Relaxed structures: CrPt3

In CrPt3, one Cr atom in 8 was replaced by Co or Cu. All runs used one cell of 32 atoms, in which the atoms and the lattice relaxed.

Co substituting for Cr in CrPt3 (Pm-3m), 1 in 8, spin-polarized, relaxed in r2SCAN:
{"group": "Pm-3m", "cell": {"a": 7.784}, "sites": [["Co", "1a", 0, 0, 0], ["Cr", "1b", 0.5, 0.5, 0.5], ["Cr", "3c", 0, 0.5, 0.5], ["Cr", "3d", 0, 0, 0.5], ["Pt", "12i", 0, 0.25, 0.25], ["Pt", "12j", 0.25, 0.25, 0.5]]}

Co substituting for Cr in CrPt3 (Pm-3m), 1 in 8, spin-polarized, relaxed in PBEsol:
{"group": "Pm-3m", "cell": {"a": 7.718}, "sites": [["Co", "1a", 0, 0, 0], ["Cr", "1b", 0.5, 0.5, 0.5], ["Cr", "3c", 0, 0.5, 0.5], ["Cr", "3d", 0, 0, 0.5], ["Pt", "12i", 0, 0.25, 0.25], ["Pt", "12j", 0.2501, 0.2501, 0.5]]}

Co substituting for Cr in CrPt3 (Pm-3m), 1 in 8, spin-polarized, relaxed in r2SCAN+rVV10:
{"group": "Pm-3m", "cell": {"a": 7.755}, "sites": [["Co", "1a", 0, 0, 0], ["Cr", "1b", 0.5, 0.5, 0.5], ["Cr", "3c", 0, 0.5, 0.5], ["Cr", "3d", 0, 0, 0.5], ["Pt", "12i", 0, 0.25, 0.25], ["Pt", "12j", 0.25, 0.25, 0.5]]}

Co substituting for Cr in CrPt3 (Pm-3m), 1 in 8, spin-polarized, relaxed in HSE06:
{"group": "Pm-3m", "cell": {"a": 7.793}, "sites": [["Co", "1a", 0, 0, 0], ["Cr", "1b", 0.5, 0.5, 0.5], ["Cr", "3c", 0, 0.5, 0.5], ["Cr", "3d", 0, 0, 0.5], ["Pt", "12i", 0, 0.2504, 0.2504], ["Pt", "12j", 0.2511, 0.2511, 0.5]]}

Co substituting for Cr in CrPt3 (Pm-3m), 1 in 8, spin-polarized, relaxed in HSE12s:
{"group": "Pm-3m", "cell": {"a": 7.807}, "sites": [["Co", "1a", 0, 0, 0], ["Cr", "1b", 0.5, 0.5, 0.5], ["Cr", "3c", 0, 0.5, 0.5], ["Cr", "3d", 0, 0, 0.5], ["Pt", "12i", 0, 0.2499, 0.2499], ["Pt", "12j", 0.2509, 0.2509, 0.5]]}

Cu substituting for Cr in CrPt3 (Pm-3m), 1 in 8, spin-polarized, relaxed in r2SCAN:
{"group": "Pm-3m", "cell": {"a": 7.781}, "sites": [["Cr", "1b", 0.5, 0.5, 0.5], ["Cr", "3c", 0, 0.5, 0.5], ["Cr", "3d", 0, 0, 0.5], ["Cu", "1a", 0, 0, 0], ["Pt", "12i", 0, 0.2506, 0.2506], ["Pt", "12j", 0.25, 0.25, 0.5]]}

Cu substituting for Cr in CrPt3 (Pm-3m), 1 in 8, spin-polarized, relaxed in PBEsol:
{"group": "Pm-3m", "cell": {"a": 7.715}, "sites": [["Cr", "1b", 0.5, 0.5, 0.5], ["Cr", "3c", 0, 0.5, 0.5], ["Cr", "3d", 0, 0, 0.5], ["Cu", "1a", 0, 0, 0], ["Pt", "12i", 0, 0.2513, 0.2513], ["Pt", "12j", 0.2502, 0.2502, 0.5]]}

Cu substituting for Cr in CrPt3 (Pm-3m), 1 in 8, spin-polarized, relaxed in r2SCAN+rVV10:
{"group": "Pm-3m", "cell": {"a": 7.751}, "sites": [["Cr", "1b", 0.5, 0.5, 0.5], ["Cr", "3c", 0, 0.5, 0.5], ["Cr", "3d", 0, 0, 0.5], ["Cu", "1a", 0, 0, 0], ["Pt", "12i", 0, 0.2505, 0.2505], ["Pt", "12j", 0.25, 0.25, 0.5]]}

Cu substituting for Cr in CrPt3 (Pm-3m), 1 in 8, spin-polarized, relaxed in HSE06:
{"group": "Pm-3m", "cell": {"a": 7.788}, "sites": [["Cr", "1b", 0.5, 0.5, 0.5], ["Cr", "3c", 0, 0.5, 0.5], ["Cr", "3d", 0, 0, 0.5], ["Cu", "1a", 0, 0, 0], ["Pt", "12i", 0, 0.2505, 0.2505], ["Pt", "12j", 0.2511, 0.2511, 0.5]]}

Cu substituting for Cr in CrPt3 (Pm-3m), 1 in 8, spin-polarized, relaxed in HSE12s (doubtful):
{"group": "Pm-3m", "cell": {"a": 7.803}, "sites": [["Cr", "1b", 0.5, 0.5, 0.5], ["Cr", "3c", 0, 0.5, 0.5], ["Cr", "3d", 0, 0, 0.5], ["Cu", "1a", 0, 0, 0], ["Pt", "12i", 0, 0.25, 0.25], ["Pt", "12j", 0.2509, 0.2509, 0.5]]}
